Relaxed structures: NbMoReS6

Sheets with different numbers of layers were taken from layered NbMoReS6, stacked as in the bulk. Each sheet stands free in vacuum, and its atoms and in-plane lattice relaxed.

NbMoReS6 (Cm), relaxed in PBE+D3(BJ):
{"group": "Cm", "cell": {"a": 12.17, "b": 3.173, "c": 9.465, "beta": 120.64}, "sites": [["Mo", "2a", 0.4985, 0.5, 0.9979], ["Nb", "2a", 0.1676, 0.5, 0.3338], ["Re", "2a", 0.3341, 0, 0.6665], ["S", "2a", 0.0019, 0, 0.7475], ["S", "2a", 0.1088, 0, 0.4812], ["S", "2a", 0.1696, 0.5, 0.0772], ["S", "2a", 0.2742, 0.5, 0.8035], ["S", "2a", 0.344, 0, 0.4207], ["S", "2a", 0.4373, 0, 0.1378]]}

NbMoReS6 (Cm), relaxed in r2SCAN+D3(BJ)-ATM:
{"group": "Cm", "cell": {"a": 12.615, "b": 3.195, "c": 9.645, "beta": 121.7}, "sites": [["Mo", "2a", 0.4986, 0.5, 0.9976], ["Nb", "2a", 0.1672, 0.5, 0.3333], ["Re", "2a", 0.3341, 0, 0.667], ["S", "2a", 0.114, 0, 0.4805], ["S", "2a", 0.1649, 0.5, 0.0782], ["S", "2a", 0.2793, 0.5, 0.8024], ["S", "2a", 0.3391, 0, 0.4227], ["S", "2a", 0.4423, 0, 0.1362], ["S", "2a", 0.4965, 0.5, 0.7481]]}

A sheet of NbMoReS6 (Cm), 1 layer, relaxed in r2SCAN+D3(BJ):
9
Lattice="8.4406 -0.0001 0 -0.6036 3.1345 0 0 0 16.1919" pbc="T T F"
S 7.267 1.399 6.518
S 4.159 2.426 6.502
S 1.829 0.352 6.564
Mo 0.02 0.004 8.089
Nb 5.426 1.045 8.089
Re 2.407 2.089 8.089
S 1.829 0.352 9.614
S 7.267 1.399 9.66
S 4.159 2.426 9.676

A sheet of NbMoReS6 (Cm), 1 layer, relaxed in PBE+D3(BJ):
9
Lattice="8.3935 -0.0005 0 -0.6004 3.1178 0 0 0 16.1919" pbc="T T F"
S 1.817 0.35 6.55
S 7.225 1.391 6.507
S 4.139 2.414 6.487
Mo 0.019 0.004 8.089
Nb 5.391 1.038 8.089
Re 2.397 2.078 8.089
S 1.817 0.35 9.629
S 7.225 1.391 9.671
S 4.139 2.414 9.691

A sheet of NbMoReS6 (Cm), 1 layer, relaxed in r2SCAN+D3(BJ)-ATM:
9
Lattice="8.4437 0 0 -0.6038 3.1356 0 0 0 16.1919" pbc="T T F"
S 7.27 1.4 6.519
S 4.161 2.427 6.503
S 1.829 0.352 6.565
Mo 0.02 0.004 8.089
Nb 5.428 1.045 8.089
Re 2.408 2.09 8.089
S 1.829 0.352 9.613
S 7.27 1.4 9.659
S 4.161 2.427 9.676

A sheet of NbMoReS6 (Cm), 2 layers, relaxed in r2SCAN+D3(BJ):
18
Lattice="8.4397 0 0 -0.6035 3.134 0 0 0 22.2053" pbc="T T F"
S 7.265 1.399 6.43
S 4.156 2.425 6.416
S 1.828 0.352 6.48
Mo 0.018 0.004 8.001
Nb 5.424 1.044 8.002
Re 2.405 2.088 8.006
S 1.824 0.351 9.528
S 7.264 1.399 9.571
S 4.161 2.426 9.588
S 3.544 0.683 12.61
S 6.042 2.788 12.616
S 0.613 1.743 12.662
Re 1.791 0.345 14.19
Mo 7.24 1.394 14.183
Nb 4.205 2.435 14.193
S 0.606 1.742 15.711
S 3.541 0.682 15.78
S 6.05 2.79 15.757

A sheet of NbMoReS6 (Cm), 2 layers, relaxed in PBE+D3(BJ):
18
Lattice="8.3918 -0.0004 0 -0.6002 3.1171 0 0 0 22.2053" pbc="T T F"
S 1.816 0.35 6.541
S 7.222 1.391 6.493
S 4.134 2.412 6.476
Mo 0.016 0.003 8.076
Nb 5.388 1.037 8.076
Re 2.394 2.077 8.082
S 1.81 0.349 9.617
S 7.22 1.39 9.655
S 4.142 2.414 9.675
S 3.53 0.68 12.524
S 6.005 2.773 12.531
S 0.609 1.734 12.572
Re 1.785 0.344 14.116
Mo 7.199 1.386 14.106
Nb 4.177 2.421 14.12
S 3.524 0.679 15.722
S 0.601 1.732 15.651
S 6.016 2.775 15.692

A sheet of NbMoReS6 (Cm), 2 layers, relaxed in r2SCAN+D3(BJ)-ATM:
18
Lattice="8.4466 0 0 -0.6039 3.1365 0 0 0 22.2053" pbc="T T F"
S 1.831 0.353 6.448
S 7.272 1.4 6.399
S 4.161 2.428 6.384
Mo 0.02 0.004 7.969
Nb 5.429 1.045 7.97
Re 2.409 2.09 7.973
S 1.827 0.352 9.495
S 7.272 1.4 9.538
S 4.165 2.428 9.556
S 3.546 0.683 12.642
S 6.046 2.791 12.649
S 0.611 1.744 12.695
Re 1.791 0.345 14.223
Mo 7.245 1.395 14.216
Nb 4.207 2.436 14.225
S 0.606 1.743 15.743
S 3.542 0.682 15.812
S 6.053 2.792 15.789

A sheet of NbMoReS6 (Cm), 3 layers, relaxed in r2SCAN+D3(BJ):
27
Lattice="8.4395 0.0001 0 -0.6034 3.1338 0 0 0 28.2187" pbc="T T F"
S 4.155 2.425 6.337
S 1.827 0.352 6.4
S 7.263 1.399 6.351
Mo 0.017 0.003 7.922
Nb 5.423 1.044 7.923
Re 2.404 2.088 7.926
S 1.823 0.351 9.448
S 7.263 1.399 9.491
S 4.16 2.426 9.509
S 3.542 0.682 12.524
S 6.041 2.788 12.529
S 0.613 1.743 12.577
Re 1.79 0.345 14.107
Mo 7.239 1.394 14.096
Nb 4.204 2.435 14.106
S 0.603 1.741 15.625
S 3.544 0.682 15.692
S 6.048 2.79 15.667
S 5.424 1.044 18.709
S 2.323 2.072 18.703
S 7.831 3.133 18.754
Nb 3.587 0.691 20.286
Re 0.57 1.735 20.283
Mo 6.02 2.784 20.276
S 5.432 1.046 21.849
S 7.825 3.132 21.804
S 2.32 2.072 21.873

A sheet of NbMoReS6 (Cm), 3 layers, relaxed in PBE+D3(BJ):
27
Lattice="8.3905 -0.0005 0 -0.6001 3.1167 0 0 0 28.2187" pbc="T T F"
S 1.814 0.349 6.527
S 7.218 1.39 6.479
S 4.132 2.412 6.462
Mo 0.014 0.003 8.063
Nb 5.385 1.037 8.063
Re 2.392 2.077 8.068
S 1.808 0.348 9.604
S 7.217 1.39 9.641
S 4.14 2.413 9.662
S 3.526 0.679 12.512
S 6.003 2.772 12.517
S 0.609 1.733 12.564
Re 1.783 0.343 14.109
Mo 7.195 1.385 14.094
Nb 4.175 2.42 14.107
S 0.596 1.731 15.639
S 3.529 0.679 15.705
S 6.012 2.774 15.676
S 5.391 1.038 18.557
S 2.316 2.062 18.551
S 7.787 3.116 18.599
Nb 3.564 0.686 20.147
Re 0.572 1.726 20.143
Mo 5.985 2.769 20.133
S 5.403 1.04 21.719
S 2.311 2.061 21.749
S 7.778 3.114 21.678

A sheet of NbMoReS6 (Cm), 3 layers, relaxed in r2SCAN+D3(BJ)-ATM:
27
Lattice="8.4486 0.0001 0 -0.6041 3.1372 0 0 0 28.2187" pbc="T T F"
S 1.83 0.352 6.348
S 7.272 1.4 6.298
S 4.16 2.428 6.284
Mo 0.019 0.004 7.868
Nb 5.43 1.045 7.87
Re 2.408 2.09 7.872
S 1.827 0.352 9.394
S 7.272 1.4 9.437
S 4.165 2.429 9.455
S 3.546 0.683 12.524
S 6.048 2.791 12.529
S 0.613 1.745 12.578
Re 1.792 0.345 14.106
Mo 7.247 1.395 14.096
Nb 4.209 2.437 14.106
S 0.604 1.743 15.625
S 3.547 0.683 15.691
S 6.055 2.793 15.667
S 5.43 1.045 18.763
S 2.324 2.074 18.756
S 7.838 3.136 18.809
Nb 3.59 0.691 20.339
Re 0.569 1.736 20.337
Mo 6.025 2.787 20.33
S 5.437 1.047 21.902
S 2.321 2.074 21.925
S 7.832 3.135 21.857
